Relaxed structures: Sr2GaSbO6

The Ga and Sb atoms of Sr2GaSbO6 were arranged in different patterns on the sites that they share. All patterns used one cell of 20 atoms with 4 of these sites, and the atoms and the lattice relaxed.

Sr2GaSbO6 (I4/m), relaxed in PBEsol (VASP):
{"group": "I4/m", "cell": {"a": 5.526, "c": 8.008}, "sites": [["Ga", "2a", 0, 0, 0], ["O", "4e", 0, 0, 0.2513], ["O", "8h", 0.2071, 0.7089, 0], ["Sb", "2b", 0, 0, 0.5], ["Sr", "4d", 0, 0.5, 0.25]]}
